Relaxed structures: TlSnBr3

In TlSnBr3, a fraction x of the Tl atoms was replaced by K. Every composition used one cell of 10 atoms with 2 of these sites, and the atoms and the lattice relaxed.

TlSnBr3 (R3c), relaxed in r2SCAN (our DFT code) (doubtful: it relaxed to a cell whose proportions differ from the given one's by over 8%):
{"group": "R3c", "cell": {"a": 8.424, "c": 18.666}, "sites": [["Br", "18b", 0.086, 0.3861, 0.2914], ["Sn", "6a", 0, 0, 0.2118], ["Tl", "6a", 0, 0, 0.4898]]}

TlSnBr3 (R3c), relaxed in HSE06 (our DFT code):
{"group": "R3c", "cell": {"a": 8.374, "c": 20.242}, "sites": [["Br", "18b", 0.0858, 0.383, 0.291], ["Sn", "6a", 0, 0, 0.2031], ["Tl", "6a", 0, 0, 0.4996]]}

TlSnBr3 (R3c), relaxed in vdW-DF-cx (SIESTA) (doubtful: it relaxed to a cell whose proportions differ from the given one's by over 8%):
{"group": "R3c", "cell": {"a": 8.257, "c": 18.191}, "sites": [["Br", "18b", 0.0817, 0.3708, 0.2898], ["Sn", "6a", 0, 0, 0.2214], ["Tl", "6a", 0, 0, 0.485]]}

KTlSn2Br6 (R3), relaxed in r2SCAN0 (our DFT code) (doubtful: it relaxed to a cell whose proportions differ from the given one's by over 8%):
{"group": "R3", "cell": {"a": 8.407, "c": 19.195}, "sites": [["Br", "9b", 0.0777, 0.3967, 0.289], ["Br", "9b", 0.0881, 0.7021, 0.7947], ["K", "3a", 0, 0, 0.9949], ["Sn", "3a", 0, 0, 0.2096], ["Sn", "3a", 0, 0, 0.7056], ["Tl", "3a", 0, 0, 0.4905]]}

KTlSn2Br6 (R3), relaxed in vdW-DF-cx (SIESTA) (doubtful: it relaxed to a cell whose proportions differ from the given one's by over 8%):
{"group": "R3", "cell": {"a": 8.155, "c": 18.936}, "sites": [["Br", "9b", 0.0751, 0.3654, 0.2881], ["Br", "9b", 0.0796, 0.7201, 0.7909], ["K", "3a", 0, 0, 0.9902], ["Sn", "3a", 0, 0, 0.2178], ["Sn", "3a", 0, 0, 0.7167], ["Tl", "3a", 0, 0, 0.4899]]}

KSnBr3 (R3c), relaxed in r2SCAN (our DFT code):
{"group": "R3c", "cell": {"a": 8.231, "c": 19.809}, "sites": [["Br", "18b", 0.0769, 0.3778, 0.2912], ["K", "6a", 0, 0, 0.4965], ["Sn", "6a", 0, 0, 0.2058]]}

KSnBr3 (R3c), relaxed in r2SCAN0 (our DFT code):
{"group": "R3c", "cell": {"a": 8.29, "c": 19.87}, "sites": [["Br", "18b", 0.0773, 0.3875, 0.2915], ["K", "6a", 0, 0, 0.497], ["Sn", "6a", 0, 0, 0.2043]]}

KSnBr3 (R3c), relaxed in HSE06 (our DFT code):
{"group": "R3c", "cell": {"a": 8.23, "c": 20.733}, "sites": [["Br", "18b", 0.0296, 0.2867, 0.3755], ["K", "6a", 0, 0, 0.4988], ["Sn", "6a", 0, 0, 0.2989]]}

KSnBr3 (R3c), relaxed in vdW-DF-cx (SIESTA):
{"group": "R3c", "cell": {"a": 8.092, "c": 19.293}, "sites": [["Br", "18b", 0.0729, 0.3575, 0.2892], ["K", "6a", 0, 0, 0.4925], ["Sn", "6a", 0, 0, 0.2156]]}
